Relaxed structures: Ni2GeSi

In Ni2GeSi, a fraction x of the Ni atoms was replaced by Pt. Every composition used one cell of 8 atoms with 4 of these sites, and the atoms and the lattice relaxed.

Pt2GeSi (P21/m), relaxed in PBE:
{"group": "P2_1/m", "cell": {"a": 5.741, "b": 3.673, "c": 6.134, "beta": 90.34}, "sites": [["Ge", "2e", 0.1846, 0.75, 0.5863], ["Pt", "2e", 0.0002, 0.25, 0.818], ["Pt", "2e", 0.4929, 0.75, 0.29], ["Si", "2e", 0.315, 0.25, 0.0815]]}
